Relaxed structures: IrTe2

Films of IrTe2 were cut with (001) or (100) faces. Each has the bulk's composition, and bare surfaces. The in-plane lattice was held at the bulk's, and all atoms relaxed.

The (001) surface of IrTe2 (P-1), 8.5 Å film, relaxed in r2SCAN:
9
Lattice="3.987 -0.0012 0 -1.9766 6.5203 0 0 0 19.3374" pbc="T T F"
Te -1.284 5.677 6.537
Ir 2.687 0.767 6.976
Te 0.694 2.559 6.977
Te 2.695 0.824 9.516
Ir 0.702 2.573 9.669
Te -1.291 4.323 9.822
Te 0.709 2.588 12.361
Ir -1.284 4.38 12.362
Te 0.711 5.99 12.8

The (001) surface of IrTe2 (P-1), 8.5 Å film, relaxed in PBEsol:
9
Lattice="3.9652 -0.0026 0 -1.9681 6.3038 0 0 0 19.3374" pbc="T T F"
Te -1.284 5.381 6.603
Ir 2.67 0.701 6.996
Te 0.691 2.468 6.999
Te 2.679 0.745 9.542
Ir 0.697 2.487 9.669
Te -1.285 4.23 9.795
Te 0.703 2.506 12.338
Ir -1.276 4.274 12.342
Te 0.71 5.897 12.734

The (100) surface of IrTe2 (P-1), 9.1 Å film, relaxed in r2SCAN:
36
Lattice="6.8132 0.1126 0 -1.9935 14.509 0 0 0 21.5419" pbc="T T F"
Te 2.929 0.131 6.663
Te 0.66 9.501 6.87
Ir 0.69 12.057 6.992
Te 5.93 0.852 7.137
Te 5.808 6.001 7.113
Ir 5.864 3.44 7.371
Te 2.285 6.434 7.87
Te 2.848 11.606 8.24
Ir 2.731 8.94 8.462
Te 1.231 3.112 8.656
Ir 1.348 0.446 8.848
Te -0.581 12.347 9.142
Ir 4.472 6.537 9.406
Te 4.625 3.865 9.541
Te 5.035 9.097 9.665
Te 3.546 0.335 10.384
Ir 1.639 12.143 10.571
Te -0.027 6.191 10.758
Te 1.696 9.52 10.784
Ir 0.031 3.568 10.971
Te 0.117 0.867 11.158
Te 3.448 6.726 11.877
Te 3.858 11.959 12.001
Ir 4.011 9.287 12.136
Te 2.251 3.364 12.4
Ir 2.315 0.756 12.694
Te 0.439 12.599 12.886
Ir 5.752 6.884 13.08
Te 5.635 4.217 13.302
Te -0.616 9.277 13.672
Ir 2.619 12.384 14.171
Te 4.547 0.462 14.405
Te 2.675 9.823 14.429
Ir 0.98 3.654 14.55
Te 1.01 6.21 14.672
Te 0.735 1.071 14.879

The (100) surface of IrTe2 (P-1), 9.1 Å film, relaxed in PBEsol:
36
Lattice="6.6039 0.0057 0 -2.1568 14.3297 0 0 0 21.5419" pbc="T T F"
Te 0.543 14.299 6.695
Te 0.322 9.182 7.044
Ir 0.378 11.734 6.992
Te 5.493 5.77 7.135
Te 5.649 0.659 7.218
Ir 5.553 3.225 7.408
Te 2.017 6.19 7.923
Te 2.561 11.34 8.219
Ir 2.47 8.691 8.496
Te 1.131 3.029 8.687
Ir 1.225 0.392 8.892
Te -0.827 12.129 9.164
Ir 4.206 6.359 9.406
Te 4.354 3.699 9.592
Te 4.779 8.908 9.66
Te 3.474 0.288 10.329
Ir 1.405 11.936 10.543
Te -0.078 6.126 10.72
Te 1.454 9.331 10.821
Ir -0.029 3.522 10.999
Te 0.059 0.84 11.213
Te 3.201 6.556 11.882
Te 3.626 11.764 11.95
Ir 3.774 9.105 12.136
Te 2.204 3.329 12.378
Ir 2.308 0.736 12.65
Te 0.245 12.428 12.855
Ir 5.511 6.772 13.046
Te 5.419 4.123 13.323
Te -0.641 9.268 13.618
Ir 2.427 12.238 14.134
Te 4.488 0.474 14.324
Te 2.488 9.693 14.406
Te 1.055 6.276 14.497
Ir 0.998 3.724 14.55
Te 0.833 1.159 14.847
